Relaxed structures: Ca2Ti2SnO8

In Ca2Ti2SnO8, every Ca atom was replaced by Zn, Sr, Cd or Ba. Each began in the structure of Ca2Ti2SnO8, and the atoms and the lattice relaxed within its symmetry.

Ca2Ti2SnO8 (C2/m), relaxed in vdW-DF3-opt1 (Quantum ESPRESSO):
{"group": "C2/m", "cell": {"a": 11.202, "b": 6.079, "c": 5.253, "beta": 111.25}, "sites": [["Ca", "4i", 0.2244, 0.5, 0.6679], ["O", "4i", 0.1016, 0, 0.9181], ["O", "4i", 0.102, 0.5, 0.9469], ["O", "8j", 0.1076, 0.2281, 0.383], ["Sn", "2c", 0, 0, 0.5], ["Ti", "4g", 0, 0.2687, 0]]}

Ca2Ti2SnO8 (C2/m), relaxed in r2SCAN+rVV10 (our DFT code):
{"group": "C2/m", "cell": {"a": 11.208, "b": 6.079, "c": 5.23, "beta": 111.25}, "sites": [["Ca", "4i", 0.2242, 0.5, 0.6675], ["O", "4i", 0.1012, 0, 0.9165], ["O", "4i", 0.1018, 0.5, 0.9481], ["O", "8j", 0.1066, 0.2271, 0.3838], ["Sn", "2c", 0, 0, 0.5], ["Ti", "4g", 0, 0.2687, 0]]}

Ca2Ti2SnO8 (C2/m), relaxed in LC-ωPBE (our DFT code):
{"group": "C2/m", "cell": {"a": 11.273, "b": 6.07, "c": 5.21, "beta": 111.3}, "sites": [["Ca", "4i", 0.2244, 0.5, 0.6676], ["O", "4i", 0.0997, 0.5, 0.9482], ["O", "4i", 0.0999, 0, 0.9149], ["O", "8j", 0.105, 0.226, 0.3824], ["Sn", "2c", 0, 0, 0.5], ["Ti", "4g", 0, 0.2695, 0]]}

Ca2Ti2SnO8 (C2/m), relaxed in LDA+U (SIESTA):
{"group": "C2/m", "cell": {"a": 11.06, "b": 6.043, "c": 5.252, "beta": 110.93}, "sites": [["Ca", "4i", 0.2235, 0.5, 0.6654], ["O", "4i", 0.1019, 0, 0.9204], ["O", "4i", 0.1028, 0.5, 0.9448], ["O", "8j", 0.1091, 0.2285, 0.3822], ["Sn", "2c", 0, 0, 0.5], ["Ti", "4g", 0, 0.2667, 0]]}

Zn2Ti2SnO8 (C2/m), relaxed in PBEsol (our DFT code):
{"group": "C2/m", "cell": {"a": 10.293, "b": 6.068, "c": 5.229, "beta": 113.16}, "sites": [["O", "4i", 0.1105, 0.5, 0.2273], ["O", "4i", 0.1132, 0, 0.2423], ["O", "8j", 0.1079, 0.2421, 0.7724], ["Sn", "2c", 0, 0, 0.5], ["Ti", "4g", 0, 0.2707, 0], ["Zn", "4i", 0.183, 0.5, 0.6555]]}

Zn2Ti2SnO8 (C2/m), relaxed in r2SCAN (our DFT code):
{"group": "C2/m", "cell": {"a": 10.31, "b": 6.081, "c": 5.227, "beta": 113.09}, "sites": [["O", "4i", 0.1104, 0.5, 0.2273], ["O", "4i", 0.1129, 0, 0.2438], ["O", "8j", 0.1073, 0.2412, 0.7711], ["Sn", "2c", 0, 0, 0.5], ["Ti", "4g", 0, 0.2707, 0], ["Zn", "4i", 0.1837, 0.5, 0.6581]]}

Zn2Ti2SnO8 (C2/m), relaxed in r2SCAN+rVV10 (our DFT code):
{"group": "C2/m", "cell": {"a": 10.269, "b": 6.066, "c": 5.218, "beta": 113.37}, "sites": [["O", "4i", 0.1114, 0.5, 0.2287], ["O", "4i", 0.113, 0, 0.2442], ["O", "8j", 0.1081, 0.241, 0.7724], ["Sn", "2c", 0, 0, 0.5], ["Ti", "4g", 0, 0.2704, 0], ["Zn", "4i", 0.1834, 0.5, 0.6584]]}

Zn2Ti2SnO8 (C2/m), relaxed in LC-ωPBE (our DFT code):
{"group": "C2/m", "cell": {"a": 10.278, "b": 6.055, "c": 5.19, "beta": 112.72}, "sites": [["O", "4i", 0.1089, 0.5, 0.2241], ["O", "4i", 0.1125, 0, 0.244], ["O", "8j", 0.106, 0.2404, 0.7697], ["Sn", "2c", 0, 0, 0.5], ["Ti", "4g", 0, 0.2715, 0], ["Zn", "4i", 0.1844, 0.5, 0.6607]]}

Sr2Ti2SnO8 (C2/m), relaxed in PBEsol (our DFT code):
{"group": "C2/m", "cell": {"a": 11.726, "b": 6.138, "c": 5.321, "beta": 110.64}, "sites": [["O", "4i", 0.0964, 0, 0.9094], ["O", "4i", 0.0996, 0.5, 0.9618], ["O", "8j", 0.1001, 0.2255, 0.3746], ["Sn", "2c", 0, 0, 0.5], ["Sr", "4i", 0.2233, 0.5, 0.6748], ["Ti", "4g", 0, 0.2682, 0]]}

Sr2Ti2SnO8 (C2/m), relaxed in r2SCAN (our DFT code):
{"group": "C2/m", "cell": {"a": 11.804, "b": 6.165, "c": 5.321, "beta": 110.65}, "sites": [["O", "4i", 0.096, 0, 0.9079], ["O", "4i", 0.0992, 0.5, 0.963], ["O", "8j", 0.0987, 0.2245, 0.375], ["Sn", "2c", 0, 0, 0.5], ["Sr", "4i", 0.2231, 0.5, 0.6744], ["Ti", "4g", 0, 0.2683, 0]]}

Sr2Ti2SnO8 (C2/m), relaxed in r2SCAN+rVV10 (our DFT code):
{"group": "C2/m", "cell": {"a": 11.746, "b": 6.143, "c": 5.314, "beta": 110.58}, "sites": [["O", "4i", 0.0964, 0, 0.9081], ["O", "4i", 0.1001, 0.5, 0.9643], ["O", "8j", 0.099, 0.2249, 0.3753], ["Sn", "2c", 0, 0, 0.5], ["Sr", "4i", 0.2231, 0.5, 0.6746], ["Ti", "4g", 0, 0.268, 0]]}

Sr2Ti2SnO8 (C2/m), relaxed in LC-ωPBE (our DFT code):
{"group": "C2/m", "cell": {"a": 11.801, "b": 6.135, "c": 5.285, "beta": 110.66}, "sites": [["O", "4i", 0.0955, 0, 0.9068], ["O", "4i", 0.0977, 0.5, 0.9622], ["O", "8j", 0.0977, 0.2239, 0.3741], ["Sn", "2c", 0, 0, 0.5], ["Sr", "4i", 0.2234, 0.5, 0.6744], ["Ti", "4g", 0, 0.2689, 0]]}

Cd2Ti2SnO8 (C2/m), relaxed in PBEsol (our DFT code):
{"group": "C2/m", "cell": {"a": 11.056, "b": 6.063, "c": 5.246, "beta": 112.5}, "sites": [["Cd", "4i", 0.2206, 0.5, 0.6662], ["O", "4i", 0.1013, 0.5, 0.944], ["O", "4i", 0.1023, 0, 0.9239], ["O", "8j", 0.1089, 0.2289, 0.3889], ["Sn", "2c", 0, 0, 0.5], ["Ti", "4g", 0, 0.2698, 0]]}

Cd2Ti2SnO8 (C2/m), relaxed in r2SCAN (our DFT code):
{"group": "C2/m", "cell": {"a": 11.094, "b": 6.083, "c": 5.243, "beta": 112.46}, "sites": [["Cd", "4i", 0.2206, 0.5, 0.6659], ["O", "4i", 0.1016, 0.5, 0.9458], ["O", "4i", 0.102, 0, 0.9223], ["O", "8j", 0.108, 0.2281, 0.3894], ["Sn", "2c", 0, 0, 0.5], ["Ti", "4g", 0, 0.2697, 0]]}

Cd2Ti2SnO8 (C2/m), relaxed in r2SCAN+rVV10 (our DFT code):
{"group": "C2/m", "cell": {"a": 11.027, "b": 6.063, "c": 5.234, "beta": 112.33}, "sites": [["Cd", "4i", 0.2205, 0.5, 0.6659], ["O", "4i", 0.1025, 0, 0.9221], ["O", "4i", 0.1025, 0.5, 0.9465], ["O", "8j", 0.1083, 0.2285, 0.3892], ["Sn", "2c", 0, 0, 0.5], ["Ti", "4g", 0, 0.2694, 0]]}

Cd2Ti2SnO8 (C2/m), relaxed in LC-ωPBE (our DFT code):
{"group": "C2/m", "cell": {"a": 11.113, "b": 6.054, "c": 5.207, "beta": 113.28}, "sites": [["Cd", "4i", 0.2197, 0.5, 0.666], ["O", "4i", 0.1009, 0.5, 0.9503], ["O", "4i", 0.1018, 0, 0.925], ["O", "8j", 0.107, 0.2276, 0.3921], ["Sn", "2c", 0, 0, 0.5], ["Ti", "4g", 0, 0.2707, 0]]}

Ba2Ti2SnO8 (C2/m), unstable to distortion according to a learned potential, relaxed in PBEsol (our DFT code):
{"group": "C2/m", "cell": {"a": 12.363, "b": 6.183, "c": 5.396, "beta": 110.13}, "sites": [["Ba", "4i", 0.2216, 0.5, 0.6815], ["O", "4i", 0.0917, 0, 0.9039], ["O", "4i", 0.0968, 0.5, 0.9752], ["O", "8j", 0.0922, 0.2239, 0.3678], ["Sn", "2c", 0, 0, 0.5], ["Ti", "4g", 0, 0.2673, 0]]}

Ba2Ti2SnO8 (C2/m), unstable to distortion according to a learned potential, relaxed in r2SCAN (our DFT code):
{"group": "C2/m", "cell": {"a": 12.491, "b": 6.214, "c": 5.396, "beta": 110.15}, "sites": [["Ba", "4i", 0.2213, 0.5, 0.6807], ["O", "4i", 0.0913, 0, 0.9023], ["O", "4i", 0.0961, 0.5, 0.9764], ["O", "8j", 0.0905, 0.2229, 0.3681], ["Sn", "2c", 0, 0, 0.5], ["Ti", "4g", 0, 0.2674, 0]]}

Ba2Ti2SnO8 (C2/m), unstable to distortion according to a learned potential, relaxed in vdW-DF3-opt1 (Quantum ESPRESSO):
{"group": "C2/m", "cell": {"a": 12.414, "b": 6.187, "c": 5.427, "beta": 109.95}, "sites": [["Ba", "4i", 0.2217, 0.5, 0.6825], ["O", "4i", 0.0915, 0, 0.903], ["O", "4i", 0.0974, 0.5, 0.9781], ["O", "8j", 0.0914, 0.2244, 0.3666], ["Sn", "2c", 0, 0, 0.5], ["Ti", "4g", 0, 0.2667, 0]]}

Ba2Ti2SnO8 (C2/m), unstable to distortion according to a learned potential, relaxed in r2SCAN+rVV10 (our DFT code):
{"group": "C2/m", "cell": {"a": 12.424, "b": 6.185, "c": 5.389, "beta": 110.02}, "sites": [["Ba", "4i", 0.2214, 0.5, 0.681], ["O", "4i", 0.0916, 0, 0.9024], ["O", "4i", 0.097, 0.5, 0.978], ["O", "8j", 0.0907, 0.2235, 0.3682], ["Sn", "2c", 0, 0, 0.5], ["Ti", "4g", 0, 0.267, 0]]}

Ba2Ti2SnO8 (C2/m), unstable to distortion according to a learned potential, relaxed in LC-ωPBE (our DFT code):
{"group": "C2/m", "cell": {"a": 12.471, "b": 6.187, "c": 5.353, "beta": 110.18}, "sites": [["Ba", "4i", 0.2218, 0.5, 0.6802], ["O", "4i", 0.0911, 0, 0.9012], ["O", "4i", 0.0947, 0.5, 0.9748], ["O", "8j", 0.0897, 0.2222, 0.3671], ["Sn", "2c", 0, 0, 0.5], ["Ti", "4g", 0, 0.2683, 0]]}

Ba2Ti2SnO8 (C2/m), unstable to distortion according to a learned potential, relaxed in LDA+U (SIESTA):
{"group": "C2/m", "cell": {"a": 12.191, "b": 6.142, "c": 5.429, "beta": 109.72}, "sites": [["Ba", "4i", 0.221, 0.5, 0.6806], ["O", "4i", 0.0917, 0, 0.9057], ["O", "4i", 0.0993, 0.5, 0.9793], ["O", "8j", 0.0934, 0.2248, 0.3666], ["Sn", "2c", 0, 0, 0.5], ["Ti", "4g", 0, 0.2643, 0]]}

Sr2Ti2SnO8 (C2/m), held on the lattice of Ca2Ti2SnO8, relaxed in HSE06 (our DFT code):
{"group": "C2/m", "cell": {"a": 11.272, "b": 6.084, "c": 5.231, "beta": 111.3}, "sites": [["O", "4i", 0.0993, 0, 0.9113], ["O", "4i", 0.1045, 0.5, 0.973], ["O", "8j", 0.1006, 0.2246, 0.3776], ["Sn", "2c", 0, 0, 0.5], ["Sr", "4i", 0.2207, 0.5, 0.6715], ["Ti", "4g", 0, 0.268, 0]]}

Sr2Ti2SnO8 (C2/m), held on the lattice of Ca2Ti2SnO8, relaxed in PBEsol (our DFT code):
{"group": "C2/m", "cell": {"a": 11.21, "b": 6.072, "c": 5.237, "beta": 111.28}, "sites": [["O", "4i", 0.1002, 0, 0.9125], ["O", "4i", 0.1065, 0.5, 0.9756], ["O", "8j", 0.1021, 0.2255, 0.3781], ["Sn", "2c", 0, 0, 0.5], ["Sr", "4i", 0.2207, 0.5, 0.6724], ["Ti", "4g", 0, 0.2679, 0]]}

Sr2Ti2SnO8 (C2/m), held on the lattice of Ca2Ti2SnO8, relaxed in r2SCAN (our DFT code):
{"group": "C2/m", "cell": {"a": 11.261, "b": 6.097, "c": 5.239, "beta": 111.29}, "sites": [["O", "4i", 0.0998, 0, 0.9112], ["O", "4i", 0.1063, 0.5, 0.9768], ["O", "8j", 0.1009, 0.2247, 0.3785], ["Sn", "2c", 0, 0, 0.5], ["Sr", "4i", 0.2206, 0.5, 0.6716], ["Ti", "4g", 0, 0.2679, 0]]}

Sr2Ti2SnO8 (C2/m), held on the lattice of Ca2Ti2SnO8, relaxed in r2SCAN+rVV10 (our DFT code):
{"group": "C2/m", "cell": {"a": 11.208, "b": 6.079, "c": 5.23, "beta": 111.25}, "sites": [["O", "4i", 0.1002, 0, 0.9113], ["O", "4i", 0.1073, 0.5, 0.9788], ["O", "8j", 0.1011, 0.225, 0.3787], ["Sn", "2c", 0, 0, 0.5], ["Sr", "4i", 0.2204, 0.5, 0.6717], ["Ti", "4g", 0, 0.2677, 0]]}

Sr2Ti2SnO8 (C2/m), held on the lattice of Ca2Ti2SnO8, relaxed in LC-ωPBE (our DFT code):
{"group": "C2/m", "cell": {"a": 11.273, "b": 6.07, "c": 5.21, "beta": 111.29}, "sites": [["O", "4i", 0.0992, 0, 0.9103], ["O", "4i", 0.1043, 0.5, 0.9743], ["O", "8j", 0.0999, 0.2243, 0.3775], ["Sn", "2c", 0, 0, 0.5], ["Sr", "4i", 0.2211, 0.5, 0.6716], ["Ti", "4g", 0, 0.2685, 0]]}
